Crystal record: SnZrNb2S8 (P3m1)

The starting structure is that of SnS2 (P-3m1), with 1/2 of the Sn replaced by Nb and 1/4 of the Sn replaced by Zr in one ordered arrangement.

Method
Structure relaxed by PBE+D3(BJ) in a DFT program.

Computing times, on virtual CPUs of a shared Intel Xeon (Granite Rapids) server
Method | k-points | One run
PBE+D3(BJ) | 10×10×1 | 43 s on 1 CPU
r2SCAN+D3(BJ)+SOC | 10×10×1 | 7.7 min on 1 CPU
One run is the wall time to compute the 12-atom cell from scratch, at fixed geometry with those k-points, plus any analysis of its bands, orbitals and charges, which differs between methods.

The density of states is a broadened average over interpolated bands, and can be 20% or more from the value at the Fermi level itself. The formation energy's elemental references include the S8 molecule.

Structure
The crystal is trigonal (P3m1). Its primitive cell in POSCAR format:
SnZrNb2S8
1.0
-1.7471 3.026 0
-1.7471 -3.026 0
0 0 22.9526
S Zr Nb Sn
8 1 2 1
Direct
0.3333 0.6667 0.0644
0.6667 0.3333 0.187
0.3333 0.6667 0.3201
0.6667 0.3333 0.4376
0.3333 0.6667 0.5664
0.6667 0.3333 0.6826
0.3333 0.6667 0.8114
0.6667 0.3333 0.9303
0 0 0.2535
0 0 0.502
0 0 0.7471
0 0 0.9975

Properties
Property | PBE+D3(BJ)
Formation energy (eV/atom) | −1.083
Volume per atom (Å³) | 20.22
Bulk modulus (GPa) | 43
Density of states within 0.4 eV of E_F (states/eV per atom) | 0.34
Shear modulus (GPa) | 31
Highest phonon at Γ (cm⁻¹) | 380

It has no band gap in PBE+D3(BJ), and the states at the Fermi level are mainly Nb d. The tight-binding model GFN1-xTB disagrees on the density of states within 0.4 eV of E_F, giving 0.72 states/eV per atom.

Stability
At 0 K, PBE+D3(BJ) finds no imaginary vibration at the zone centre.